Relaxed structures: W4S7Te

In W4S7Te, one S atom in 28 (site 7 of 7) was replaced by P, Cl or Se. All runs used one cell of 48 atoms, in which the atoms and the lattice relaxed.

W4S7Te (Pm), relaxed in r2SCAN+D3(BJ):
{"group": "Pm", "cell": {"a": 5.54, "b": 3.21, "c": 12.79, "beta": 90.11}, "sites": [["S", "1a", 0.1679, 0, 0.8586], ["S", "1a", 0.1687, 0, 0.6154], ["S", "1a", 0.8325, 0, 0.3778], ["S", "1a", 0.8328, 0, 0.1359], ["S", "1b", 0.3307, 0.5, 0.1355], ["S", "1b", 0.3332, 0.5, 0.3779], ["S", "1b", 0.6662, 0.5, 0.6198], ["Te", "1b", 0.6678, 0.5, 0.8904], ["W", "1a", 0.1661, 0, 0.2569], ["W", "1a", 0.8393, 0, 0.7375], ["W", "1b", 0.3292, 0.5, 0.7379], ["W", "1b", 0.6656, 0.5, 0.2565]]}

W4S7Te (Pm), relaxed in rVV10:
{"group": "Pm", "cell": {"a": 5.621, "b": 3.259, "c": 12.871, "beta": 90.07}, "sites": [["S", "1a", 0.1674, 0, 0.8593], ["S", "1a", 0.1687, 0, 0.614], ["S", "1a", 0.8325, 0, 0.379], ["S", "1a", 0.8334, 0, 0.135], ["S", "1b", 0.331, 0.5, 0.1345], ["S", "1b", 0.3333, 0.5, 0.3791], ["S", "1b", 0.6661, 0.5, 0.6185], ["Te", "1b", 0.6674, 0.5, 0.8921], ["W", "1a", 0.1664, 0, 0.2571], ["W", "1a", 0.839, 0, 0.7371], ["W", "1b", 0.329, 0.5, 0.7376], ["W", "1b", 0.6658, 0.5, 0.2567]]}

P substituting for S (site 7 of 7) in W4S7Te (Pm), 1 in 28, relaxed in r2SCAN+D3(BJ):
48
Lattice="-5.5538 6.4307 0.0019 -5.5538 -6.4307 0.0019 5.5488 0 12.6884" pbc="T T T"
S -3.717 -4.822 1.732
S -6.483 -3.215 1.741
S -3.718 -1.608 1.735
S -6.484 0 1.741
S -0.93 0 1.736
S -3.718 1.608 1.735
S -6.483 3.215 1.741
S -3.717 4.822 1.732
W -4.634 -3.217 3.287
W -7.416 -1.608 3.283
W -1.859 -1.606 3.28
W -4.635 0 3.286
W 0.919 0 3.28
W -7.416 1.608 3.283
W -1.859 1.606 3.28
W -4.634 3.217 3.287
S -3.712 -4.829 4.83
S -0.936 -3.215 4.826
S -3.708 -1.608 4.827
S -6.49 0 4.827
S -0.93 0 4.828
S -3.708 1.608 4.827
S -0.936 3.215 4.826
S -3.712 4.829 4.83
S -1.848 -4.826 7.841
S -4.615 -3.218 7.785
S -1.857 -1.612 7.846
S -4.612 0 7.785
P 0.932 0 7.752
S -1.857 1.612 7.846
S -4.615 3.218 7.785
S -1.848 4.826 7.841
W -0.892 -3.22 9.333
W -3.732 -1.61 9.345
W 1.828 -1.596 9.329
W -6.44 0 9.336
W -0.893 0 9.323
W -3.732 1.61 9.345
W 1.828 1.596 9.329
W -0.892 3.22 9.333
S 0.925 -3.211 10.878
S -4.629 0 10.884
S 0.926 0 10.878
S 0.925 3.211 10.878
Te -1.844 -4.824 11.29
Te -1.852 -1.611 11.29
Te -1.852 1.611 11.29
Te -1.844 4.824 11.29

P substituting for S (site 7 of 7) in W4S7Te (Pm), 1 in 28, relaxed in rVV10:
48
Lattice="-5.6352 6.5283 -0.0009 -5.6352 -6.5283 -0.0009 5.6365 0 12.798" pbc="T T T"
S -3.769 -4.895 1.73
S -6.574 -3.264 1.738
S -3.769 -1.632 1.733
S -6.574 0 1.738
S -0.94 0 1.736
S -3.769 1.632 1.733
S -6.574 3.264 1.738
S -3.769 4.895 1.73
W -4.699 -3.266 3.309
W -7.522 -1.632 3.303
W -1.884 -1.631 3.303
W -4.699 0 3.308
W 0.935 0 3.304
W -7.522 1.632 3.303
W -1.884 1.631 3.303
W -4.699 3.266 3.309
S -3.765 -4.902 4.876
S -0.948 -3.264 4.873
S -3.76 -1.633 4.873
S -6.583 0 4.872
S -0.942 0 4.875
S -3.76 1.633 4.873
S -0.948 3.264 4.873
S -3.765 4.902 4.876
S -4.678 -3.267 7.839
S -4.675 0 7.839
P 0.95 0 7.808
S -4.678 3.267 7.839
S -1.87 -4.899 7.897
S -1.881 -1.637 7.903
S -1.881 1.637 7.903
S -1.87 4.899 7.897
W -0.901 -3.268 9.413
W -3.784 -1.634 9.424
W 1.859 -1.618 9.41
W -6.532 0 9.413
W -0.902 0 9.401
W -3.784 1.634 9.424
W 1.859 1.618 9.41
W -0.901 3.268 9.413
S 0.941 -3.259 10.982
S -4.695 0 10.985
S 0.942 0 10.984
S 0.941 3.259 10.982
Te -1.868 -4.897 11.409
Te -1.876 -1.634 11.409
Te -1.876 1.634 11.409
Te -1.868 4.897 11.409

Cl substituting for S (site 7 of 7) in W4S7Te (Pm), 1 in 28, relaxed in r2SCAN+D3(BJ):
48
Lattice="-5.534 6.4169 0.0075 -5.534 -6.4169 0.0075 5.5165 0 12.7718" pbc="T T T"
S -3.707 -4.812 1.726
S -6.463 -3.207 1.736
S -3.709 -1.604 1.727
S -6.462 0 1.738
S -0.93 0 1.728
S -3.709 1.604 1.727
S -6.463 3.207 1.736
S -3.707 4.812 1.726
W -4.619 -3.208 3.283
W -7.389 -1.603 3.282
W -1.856 -1.604 3.274
W -4.619 0 3.285
W 0.915 0 3.274
W -7.389 1.603 3.282
W -1.856 1.604 3.274
W -4.619 3.208 3.283
S -3.696 -4.812 4.828
S -0.932 -3.208 4.825
S -3.696 -1.604 4.832
S -6.467 0 4.835
S -0.933 0 4.823
S -3.696 1.604 4.832
S -0.932 3.208 4.825
S -3.696 4.812 4.828
Cl 0.921 0 7.762
S -1.855 -4.801 7.936
S -4.612 -3.198 7.867
S -1.861 -1.604 7.926
S -4.622 0 7.88
S -1.861 1.604 7.926
S -4.612 3.198 7.867
S -1.855 4.801 7.936
W -0.887 -3.197 9.436
W -3.724 -1.606 9.44
W 1.81 -1.638 9.442
W -6.452 0 9.443
W -0.923 0 9.436
W -3.724 1.606 9.44
W 1.81 1.638 9.442
W -0.887 3.197 9.436
S 0.918 0 10.948
S 0.925 -3.213 10.996
S -4.62 0 10.99
S 0.925 3.213 10.996
Te -1.863 -4.804 11.405
Te -1.849 -1.599 11.409
Te -1.849 1.599 11.409
Te -1.863 4.804 11.405

Cl substituting for S (site 7 of 7) in W4S7Te (Pm), 1 in 28, relaxed in rVV10:
48
Lattice="-5.6115 6.5104 0.0085 -5.6115 -6.5104 0.0085 5.5915 0 12.872" pbc="T T T"
S -3.76 -4.882 1.73
S -6.554 -3.254 1.742
S -3.762 -1.627 1.731
S -6.553 0 1.743
S -0.943 0 1.732
S -3.762 1.627 1.731
S -6.554 3.254 1.742
S -3.76 4.882 1.73
W -4.684 -3.254 3.314
W -7.493 -1.626 3.314
W -1.883 -1.627 3.304
W -4.684 0 3.316
W 0.928 0 3.303
W -7.493 1.626 3.314
W -1.883 1.627 3.304
W -4.684 3.254 3.314
S -3.748 -4.882 4.884
S -0.946 -3.255 4.88
S -3.748 -1.628 4.887
S -6.557 0 4.892
S -0.946 0 4.878
S -3.748 1.628 4.887
S -0.946 3.255 4.88
S -3.748 4.882 4.884
Cl 0.932 0 7.794
S -4.677 -3.246 7.912
S -4.69 0 7.924
S -4.677 3.246 7.912
S -1.883 -4.871 7.981
S -1.889 -1.627 7.971
S -1.889 1.627 7.971
S -1.883 4.871 7.981
W -0.902 -3.243 9.506
W 1.836 -1.664 9.512
W -3.778 -1.628 9.509
W -6.546 0 9.514
W -0.941 0 9.506
W -3.778 1.628 9.509
W 1.836 1.664 9.512
W -0.902 3.243 9.506
S 0.93 0 11.039
S 0.937 -3.26 11.089
S -4.686 0 11.084
S 0.937 3.26 11.089
Te -1.889 -4.875 11.517
Te -1.876 -1.623 11.52
Te -1.876 1.623 11.52
Te -1.889 4.875 11.517

Se substituting for S (site 7 of 7) in W4S7Te (Pm), 1 in 28, relaxed in r2SCAN+D3(BJ):
48
Lattice="-5.5466 6.429 0.0048 -5.5466 -6.429 0.0048 5.5352 0 12.8224" pbc="T T T"
S -3.713 -4.822 1.74
S -6.475 -3.214 1.747
S -3.714 -1.607 1.74
S -6.474 0 1.748
S -0.928 0 1.743
S -3.714 1.607 1.74
S -6.475 3.214 1.747
S -3.713 4.822 1.74
W -4.629 -3.213 3.292
W -7.403 -1.607 3.289
W -1.858 -1.608 3.285
W -4.628 0 3.294
W 0.919 0 3.289
W -7.403 1.607 3.289
W -1.858 1.608 3.285
W -4.629 3.213 3.292
S -3.701 -4.818 4.835
S -0.933 -3.215 4.835
S -3.703 -1.607 4.839
S -6.48 0 4.841
S -0.937 0 4.832
S -3.703 1.607 4.839
S -0.933 3.215 4.835
S -3.701 4.818 4.835
Se 0.927 0 7.751
S -4.618 -3.201 7.918
S -4.617 0 7.921
S -4.618 3.201 7.918
S -1.847 -4.816 7.971
S -1.87 -1.614 7.974
S -1.87 1.614 7.974
S -1.847 4.816 7.971
W -0.898 -3.214 9.477
W -3.732 -1.606 9.489
W 1.827 -1.625 9.472
W -6.445 0 9.481
W -0.921 0 9.47
W -3.732 1.606 9.489
W 1.827 1.625 9.472
W -0.898 3.214 9.477
S 0.921 -3.214 11.025
S -4.629 0 11.032
S 0.922 0 10.984
S 0.921 3.214 11.025
Te -1.853 -4.822 11.43
Te -1.852 -1.607 11.433
Te -1.852 1.607 11.433
Te -1.853 4.822 11.43

Se substituting for S (site 7 of 7) in W4S7Te (Pm), 1 in 28, relaxed in rVV10:
48
Lattice="-5.6273 6.526 0.0035 -5.6273 -6.526 0.0035 5.6187 0 12.9123" pbc="T T T"
S -3.766 -4.894 1.739
S -6.567 -3.263 1.746
S -3.767 -1.631 1.739
S -6.565 0 1.747
S -0.94 0 1.744
S -3.767 1.631 1.739
S -6.567 3.263 1.746
S -3.766 4.894 1.739
W -4.694 -3.262 3.316
W -7.509 -1.632 3.312
W -1.884 -1.633 3.308
W -4.693 0 3.318
W 0.934 0 3.313
W -7.509 1.632 3.312
W -1.884 1.633 3.308
W -4.694 3.262 3.316
S -3.753 -4.891 4.882
S -0.946 -3.263 4.883
S -3.755 -1.632 4.887
S -6.573 0 4.888
S -0.95 0 4.879
S -3.755 1.632 4.887
S -0.946 3.263 4.883
S -3.753 4.891 4.882
Se 0.943 0 7.779
S -1.872 -4.889 8.01
S -4.683 -3.25 7.955
S -1.896 -1.638 8.012
S -4.682 0 7.957
S -1.896 1.638 8.012
S -4.683 3.25 7.955
S -1.872 4.889 8.01
W -0.91 -3.262 9.539
W 1.856 -1.65 9.535
W -6.538 0 9.541
W -0.934 0 9.532
W 1.856 1.65 9.535
W -0.91 3.262 9.539
W -3.785 -1.63 9.551
W -3.785 1.63 9.551
S 0.935 -3.262 11.111
S -4.695 0 11.117
S 0.936 0 11.069
S 0.935 3.262 11.111
Te -1.879 -4.895 11.531
Te -1.878 -1.631 11.535
Te -1.878 1.631 11.535
Te -1.879 4.895 11.531
